Monoclinic HfTiMoN3 from first principles

HfTiMoN3 was modelled from ZrTiMoN3 (Pm; itself made from TiN by substitution) by replacing Zr by Hf.

r2SCAN: meta-GGA DFT (VASP), gave the structure
PBE: plane-wave DFT (GPAW), relaxed for itself
MACE-MPA-0: machine-learned potential, relaxed for itself

Computing times, on virtual CPUs of a shared server
Method | k-points | One run
r2SCAN (VASP) | 6×10×4 | not given
r2SCAN (GPAW) | 6×10×4 | 22 min on 8 CPUs
PBE (GPAW) | 6×10×4 | 5.5 min on 8 CPUs
rSCAN (VASP) | 6×10×4 | not given
MACE-MPA-0 | n/a | under 1 s on 1 CPU
One run is the wall time to compute the 12-atom cell from scratch, at fixed geometry with those k-points, plus any analysis of its bands, orbitals and charges, which differs between methods.

The density of states is a broadened average over interpolated bands, and can be 20% or more from the value at the Fermi level itself.

Formation energy (eV/atom): r2SCAN gives −1.465, PBE gives −1.200, MACE-MPA-0 gives −1.283
Volume per atom (Å³): r2SCAN gives 10.52, PBE gives 10.62, MACE-MPA-0 gives 10.66
Bulk modulus (GPa): MACE-MPA-0 gives 242
Density of states within 0.4 eV of E_F (states/eV per atom): r2SCAN gives 0.28, PBE gives 0.35

It has no band gap in r2SCAN, and the states at the Fermi level are mainly Mo d and Ti d.

At 0 K, MACE-MPA-0 finds no imaginary vibration in a supercell of 48 atoms.

The crystal is monoclinic, Pm (No. 6), with a = 5.429 Å, b = 3.059 Å, c = 7.605 Å, β = 91.0°. Its sites are N 1a (0.309, 0, 0.838), 1b (0.848, 1/2, 0.842), 1a (0.983, 0, 0.500), 1b (0.188, 1/2, 0.180), 1b (0.491, 1/2, 0.504), 1a (0.654, 0, 0.148); Ti 1b (0.512, 1/2, 0.969), 1a (0.392, 0, 0.325); Hf 1a (0.003, 0, 0.022), 1b (0.154, 1/2, 0.655); Mo 1a (0.652, 0, 0.691), 1b (0.813, 1/2, 0.327).